Relaxed structures: CoAsO4

One point defect at a time was put into CoAsO4: O vacancy (next to 1 As and 2 Co); Co vacancy; Co-on-As antisite. The perfect cell has 48 atoms. Its lattice was held, and the atoms relaxed.

CoAsO4 (Pnc2), relaxed in r2SCAN:
{"group": "Pnc2", "cell": {"a": 4.718, "b": 4.246, "c": 5.261}, "sites": [["As", "2b", 0.5, 0, 0.7021], ["Co", "2a", 0, 0, 0.0004], ["O", "4c", 0.1823, 0.7273, 0.2447], ["O", "4c", 0.3335, 0.2402, 0.9667]]}

CoAsO4 (Pnc2), relaxed in PBEsol:
{"group": "Pnc2", "cell": {"a": 4.718, "b": 4.256, "c": 5.263}, "sites": [["As", "2b", 0.5, 0, 0.7008], ["Co", "2a", 0, 0, 0.0006], ["O", "4c", 0.1797, 0.7328, 0.2478], ["O", "4c", 0.3296, 0.2396, 0.9641]]}

CoAsO4 (Pnc2), relaxed in HSE06:
{"group": "Pnc2", "cell": {"a": 4.704, "b": 4.231, "c": 5.239}, "sites": [["As", "2b", 0.5, 0, 0.7027], ["Co", "2a", 0, 0, 0], ["O", "4c", 0.1829, 0.7243, 0.2433], ["O", "4c", 0.3351, 0.2392, 0.968]]}

A neutral O vacancy (next to 1 As and 2 Co) in CoAsO4 (Pnc2), 48-atom cell, relaxed in r2SCAN:
47
Lattice="4.7182 4.2457 5.2609 -4.7182 4.2457 -5.2609 -4.7182 4.2457 5.2609" pbc="T T T"
O -3.161 3.097 -2.426
O -3.864 5.405 -1.322
O -5.592 7.339 -1.264
As -2.341 6.351 -1.068
Co -0.001 4.233 0.006
Co -9.405 8.464 -0.025
Co -4.727 8.491 0.013
O -7.864 7.405 0.124
O -3.141 3.232 0.175
O -1.566 5.275 0.191
O -3.133 7.468 0.176
O -3.87 5.222 1.334
O 0.865 5.197 1.347
O -3.852 9.46 1.34
O -0.867 3.287 1.356
O -5.636 7.564 1.358
O -0.802 7.57 1.373
As -7.178 8.537 1.541
As -2.376 4.253 1.567
As -2.345 8.494 1.555
Co 0.011 6.348 2.64
Co -4.733 6.389 2.627
Co -4.715 10.616 2.637
Co -0.023 2.205 2.666
O -3.14 3.145 2.794
O 1.589 3.132 2.795
O -1.581 5.347 2.793
O -3.135 7.393 2.797
O -1.559 9.616 2.801
O -6.254 9.608 2.856
O -3.859 5.42 3.989
O 0.864 5.37 3.986
O -5.585 7.335 3.984
O -0.854 7.341 3.963
O -3.861 9.607 3.952
O -5.563 11.592 3.981
As -2.346 6.367 4.178
As 2.355 6.364 4.198
As -2.38 10.587 4.185
Co -0.001 8.49 5.249
O -1.563 5.293 5.399
O 3.184 5.268 5.445
O -1.582 9.487 5.421
O -3.167 7.407 5.471
O -0.852 7.529 6.608
As -2.349 8.494 6.827
O -1.566 9.589 8.069

A neutral O vacancy (next to 1 As and 2 Co) in CoAsO4 (Pnc2), 48-atom cell, relaxed in PBEsol:
47
Lattice="4.7177 4.2557 5.2631 -4.7177 4.2557 -5.2631 -4.7177 4.2557 5.2631" pbc="T T T"
O -3.178 3.099 -2.424
O -3.879 5.395 -1.341
O -5.588 7.391 -1.273
As -2.342 6.362 -1.063
Co -0.002 4.239 0.008
Co -4.718 4.257 -0.015
Co -4.728 8.512 0.01
O -7.883 7.43 0.142
O -3.158 3.244 0.183
O -1.544 5.283 0.206
O -3.153 7.495 0.185
O -0.854 3.265 1.341
O 0.852 5.23 1.331
O -3.88 5.26 1.317
O -5.619 7.554 1.339
O -3.864 9.508 1.323
O -0.792 7.567 1.358
As -7.178 8.557 1.541
As -2.377 4.263 1.573
As -2.345 8.517 1.565
Co -4.732 6.405 2.626
Co 0.009 6.362 2.638
Co -4.717 10.64 2.639
Co -0.024 2.219 2.669
O 1.577 3.131 2.802
O -3.159 3.154 2.81
O -1.565 5.362 2.807
O -3.155 7.409 2.812
O -1.539 9.646 2.817
O -6.23 9.623 2.867
O -0.841 7.379 3.949
O -3.872 9.61 3.942
O -3.874 5.419 3.987
O 0.85 5.355 3.965
O -5.573 7.377 3.968
O -5.553 11.637 3.959
As -2.348 6.383 4.186
As 2.356 6.378 4.205
As -2.381 10.615 4.196
Co -4.695 12.742 5.233
O -1.545 5.311 5.419
O -1.566 9.507 5.436
O 3.209 5.282 5.462
O -3.183 7.421 5.488
O -0.835 7.529 6.599
As -2.348 8.511 6.836
O -1.547 9.612 8.085

A neutral O vacancy (next to 1 As and 2 Co) in CoAsO4 (Pnc2), 48-atom cell, relaxed in HSE06:
47
Lattice="4.7044 4.2315 5.239 -4.7044 4.2315 -5.239 -4.7044 4.2315 5.239" pbc="T T T"
O -3.144 3.081 -2.411
O -3.85 5.402 -1.309
O -5.576 7.296 -1.254
As -2.334 6.333 -1.066
Co 0 4.219 0.006
Co -4.713 8.465 0.018
O -7.837 7.379 0.109
O -3.124 3.224 0.171
O -1.57 5.252 0.182
O -3.115 7.445 0.17
O -3.857 5.192 1.335
O 0.867 5.168 1.348
O -3.835 9.414 1.344
O -0.865 3.292 1.361
O -5.627 7.556 1.363
O -0.8 7.555 1.373
As -7.161 8.513 1.535
As -2.337 8.464 1.545
As -2.369 4.239 1.556
Co 0.013 6.326 2.634
Co -4.721 6.367 2.618
Co -4.699 10.58 2.627
Co -0.025 2.199 2.661
O -3.121 3.126 2.772
O 1.586 3.123 2.781
O -1.584 5.334 2.773
O -3.117 7.364 2.778
O -6.247 9.589 2.839
O -1.561 9.586 2.782
O -3.848 9.584 3.94
O -3.843 5.408 3.972
O 0.864 5.364 3.981
O -5.569 7.294 3.978
O -0.854 7.306 3.952
O -5.547 11.544 3.976
As -2.337 6.345 4.158
As 2.347 6.343 4.177
As -2.375 10.55 4.163
Co -0.001 8.46 5.23
Co -4.672 12.662 5.212
O 3.167 5.245 5.417
O -1.565 5.27 5.366
O -3.149 7.39 5.44
O -1.584 9.451 5.391
O -0.855 7.515 6.586
As -2.343 8.466 6.794
O -1.569 9.56 8.028

A neutral Co vacancy in CoAsO4 (Pnc2), 48-atom cell, spin-polarized, relaxed in r2SCAN:
{"group": "C2", "cell": {"a": 12.694, "b": 10.522, "c": 8.491, "beta": 131.98}, "sites": [["As", "4c", 0.2358, 0.1402, 0.2396], ["As", "4c", 0.2474, 0.8962, 0.9951], ["As", "4c", 0.2491, 0.1491, 0.7481], ["As", "4c", 0.2498, 0.902, 0.4944], ["Co", "2a", 0, 0.5015, 0], ["Co", "2b", 0, 0.5038, 0.5], ["Co", "2b", 0, 0.9997, 0.5], ["Co", "4c", 0.0025, 0.7496, 0.7485], ["Co", "4c", 0.0031, 0.2504, 0.7549], ["O", "4c", 0.0824, 0.1335, 0.9669], ["O", "4c", 0.0882, 0.875, 0.94], ["O", "4c", 0.0889, 0.379, 0.4531], ["O", "4c", 0.0892, 0.6294, 0.4756], ["O", "4c", 0.0897, 0.1283, 0.4762], ["O", "4c", 0.0906, 0.6289, 0.9756], ["O", "4c", 0.0915, 0.3796, 0.9546], ["O", "4c", 0.092, 0.8762, 0.4574], ["O", "4c", 0.1643, 0.2668, 0.2969], ["O", "4c", 0.1655, 0.7667, 0.2944], ["O", "4c", 0.1661, 0.5171, 0.2843], ["O", "4c", 0.1665, 0.0178, 0.7866], ["O", "4c", 0.1668, 0.2666, 0.7963], ["O", "4c", 0.1684, 0.763, 0.7932], ["O", "4c", 0.1687, 0.0157, 0.2943], ["O", "4c", 0.1708, 0.516, 0.7903]]}

A neutral Co vacancy in CoAsO4 (Pnc2), 48-atom cell, spin-polarized, relaxed in PBEsol:
{"group": "C2", "cell": {"a": 12.707, "b": 10.526, "c": 8.511, "beta": 132.05}, "sites": [["As", "4c", 0.2355, 0.1405, 0.2377], ["As", "4c", 0.2457, 0.8966, 0.9941], ["As", "4c", 0.2487, 0.9024, 0.4932], ["As", "4c", 0.2497, 0.6498, 0.2511], ["Co", "2a", 0, 0.5008, 0], ["Co", "2b", 0, 0.0006, 0.5], ["Co", "2b", 0, 0.5035, 0.5], ["Co", "4c", 0.0027, 0.749, 0.7471], ["Co", "4c", 0.0034, 0.251, 0.7546], ["O", "4c", 0.082, 0.1335, 0.9638], ["O", "4c", 0.0879, 0.1274, 0.4718], ["O", "4c", 0.0882, 0.3778, 0.4548], ["O", "4c", 0.0882, 0.8742, 0.9428], ["O", "4c", 0.0891, 0.6271, 0.9726], ["O", "4c", 0.0892, 0.6267, 0.4747], ["O", "4c", 0.0899, 0.8755, 0.4584], ["O", "4c", 0.0903, 0.3784, 0.9552], ["O", "4c", 0.1628, 0.2683, 0.2953], ["O", "4c", 0.1637, 0.7673, 0.2939], ["O", "4c", 0.1641, 0.5179, 0.2832], ["O", "4c", 0.1651, 0.2675, 0.7945], ["O", "4c", 0.1652, 0.0193, 0.7837], ["O", "4c", 0.1656, 0.0157, 0.2905], ["O", "4c", 0.1667, 0.7644, 0.7908], ["O", "4c", 0.1686, 0.5169, 0.7888]]}

A neutral Co vacancy in CoAsO4 (Pnc2), 48-atom cell, spin-polarized, relaxed in HSE06:
{"group": "C2", "cell": {"a": 12.655, "b": 10.478, "c": 8.463, "beta": 131.97}, "sites": [["As", "4c", 0.2394, 0.1398, 0.2485], ["As", "4c", 0.2489, 0.1489, 0.749], ["As", "4c", 0.2494, 0.4015, 0.5038], ["As", "4c", 0.2498, 0.8958, 0.9966], ["Co", "2a", 0, 0.5017, 0], ["Co", "2b", 0, 0.0001, 0.5], ["Co", "2b", 0, 0.502, 0.5], ["Co", "4c", 0.0003, 0.251, 0.7523], ["Co", "4c", 0.0034, 0.7512, 0.7507], ["O", "4c", 0.0802, 0.1339, 0.9752], ["O", "4c", 0.0883, 0.874, 0.9382], ["O", "4c", 0.0897, 0.6306, 0.4764], ["O", "4c", 0.0899, 0.3789, 0.4534], ["O", "4c", 0.0903, 0.3806, 0.9524], ["O", "4c", 0.0908, 0.129, 0.4793], ["O", "4c", 0.0908, 0.6299, 0.9756], ["O", "4c", 0.0911, 0.8762, 0.4548], ["O", "4c", 0.1651, 0.7667, 0.2938], ["O", "4c", 0.1665, 0.0175, 0.7884], ["O", "4c", 0.1673, 0.2674, 0.3008], ["O", "4c", 0.1676, 0.5162, 0.283], ["O", "4c", 0.1677, 0.2654, 0.799], ["O", "4c", 0.1699, 0.7627, 0.7959], ["O", "4c", 0.17, 0.0157, 0.2985], ["O", "4c", 0.1727, 0.5148, 0.7906]]}

A neutral Co-on-As antisite in CoAsO4 (Pnc2), 48-atom cell, spin-polarized, relaxed in r2SCAN:
{"group": "C2", "cell": {"a": 12.694, "b": 10.522, "c": 8.491, "beta": 131.98}, "sites": [["As", "2a", 0, 0.8986, 0], ["As", "2b", 0, 0.3986, 0.5], ["As", "2b", 0, 0.8974, 0.5], ["As", "4c", 0.0024, 0.1496, 0.7558], ["As", "4c", 0.0029, 0.6454, 0.7565], ["Co", "2a", 0, 0.3953, 0], ["Co", "4c", 0.2487, 0.5007, 0.9979], ["Co", "4c", 0.2492, 0.2523, 0.2537], ["Co", "4c", 0.2495, 0.2494, 0.7485], ["Co", "4c", 0.2496, 0.4974, 0.4974], ["O", "4c", 0.0821, 0.7663, 0.4606], ["O", "4c", 0.0821, 0.0161, 0.4515], ["O", "4c", 0.0828, 0.0159, 0.9542], ["O", "4c", 0.0831, 0.2664, 0.4611], ["O", "4c", 0.0836, 0.2665, 0.9627], ["O", "4c", 0.0837, 0.5158, 0.4537], ["O", "4c", 0.084, 0.7676, 0.9644], ["O", "4c", 0.0864, 0.5203, 0.9543], ["O", "4c", 0.1587, 0.3779, 0.7712], ["O", "4c", 0.1589, 0.1273, 0.795], ["O", "4c", 0.159, 0.6272, 0.2954], ["O", "4c", 0.1593, 0.8776, 0.2736], ["O", "4c", 0.1601, 0.8778, 0.7729], ["O", "4c", 0.1605, 0.1277, 0.2986], ["O", "4c", 0.1611, 0.6297, 0.7947], ["O", "4c", 0.1657, 0.3795, 0.2815]]}

A neutral Co-on-As antisite in CoAsO4 (Pnc2), 48-atom cell, spin-polarized, relaxed in PBEsol:
{"group": "C2", "cell": {"a": 12.707, "b": 10.526, "c": 8.511, "beta": 132.05}, "sites": [["As", "2a", 0, 0.8992, 0], ["As", "2b", 0, 0.399, 0.5], ["As", "2b", 0, 0.8982, 0.5], ["As", "4c", 0.0018, 0.1505, 0.7557], ["As", "4c", 0.0022, 0.6457, 0.7558], ["Co", "2a", 0, 0.3964, 0], ["Co", "4c", 0.2483, 0.5002, 0.9987], ["Co", "4c", 0.2487, 0.2527, 0.2527], ["Co", "4c", 0.2496, 0.4971, 0.4967], ["Co", "4c", 0.2496, 0.2493, 0.7492], ["O", "4c", 0.0836, 0.0174, 0.4531], ["O", "4c", 0.0839, 0.7675, 0.4627], ["O", "4c", 0.0849, 0.2675, 0.4639], ["O", "4c", 0.085, 0.0171, 0.956], ["O", "4c", 0.0851, 0.2692, 0.9641], ["O", "4c", 0.0855, 0.5167, 0.4553], ["O", "4c", 0.0857, 0.7684, 0.9661], ["O", "4c", 0.0873, 0.5202, 0.9565], ["O", "4c", 0.1603, 0.6261, 0.2935], ["O", "4c", 0.1604, 0.3765, 0.7758], ["O", "4c", 0.1605, 0.126, 0.7943], ["O", "4c", 0.1606, 0.8758, 0.277], ["O", "4c", 0.1615, 0.8765, 0.7773], ["O", "4c", 0.1616, 0.1269, 0.2975], ["O", "4c", 0.1621, 0.6276, 0.795], ["O", "4c", 0.1644, 0.3782, 0.2817]]}
